Computed properties of Co5RuCu (I4mm)

Co5RuCu was derived from Co5NiCu (Fmm2; itself made from Co by substitution) by replacing Ni by Ru.

Structure relaxed by PBEsol in our DFT code. Also run on that structure: r2SCAN (VASP). Relaxed separately: the machine-learned potential SevenNet-0.

Computing times, on virtual CPUs of a shared AMD EPYC server
Method | k-points | One run
PBEsol (our DFT code) | 14×14×14 | 4.5 min on 2 CPUs
r2SCAN (VASP) | 14×14×14 | not given
SevenNet-0 | n/a | under 1 s on 1 CPU
One run is the wall time to compute the 7-atom cell from scratch, at fixed geometry with those k-points, plus any analysis of its bands, orbitals and charges, which differs between methods.

The density of states is a broadened average over interpolated bands, and can be 20% or more from the value at the Fermi level itself. The spins were started parallel, and another order may lie lower.

The crystal is tetragonal (I4mm). Its primitive cell in fractional coordinates:
a, b, c = 2.521, 2.521, 12.191 Å; α, β, γ = 95.93°, 84.07°, 90°
Co 0.0037 0.9963 0.9926
Co 0.8576 0.1424 0.2848
Co 0.7093 0.2907 0.5814
Co 0.1413 0.8587 0.7173
Co 0.5709 0.4291 0.8582
Ru 0.2866 0.7134 0.4269
Cu 0.4306 0.5694 0.1388

Property | PBEsol | SevenNet-0 | r2SCAN
Formation energy (eV/atom) | 0.115 | 0.108 | n/a
Spin moment per atom (μB) | 0.90 | n/a | 1.29
Volume per atom (Å³) | 10.95 | 11.61 | n/a
Bulk modulus (GPa) | n/a | 161 | n/a
Density of states at E_F (states/eV per atom) | 1.11 | n/a | 0.85

It has no band gap in PBEsol, and the states at the Fermi level are mainly Co d. The hybrid HSE06 in our DFT code has no result, as its electronic state failed the program's own checks.

At 0 K, SevenNet-0 finds no imaginary vibration at the zone centre. In PBEsol it is unstable against its elements.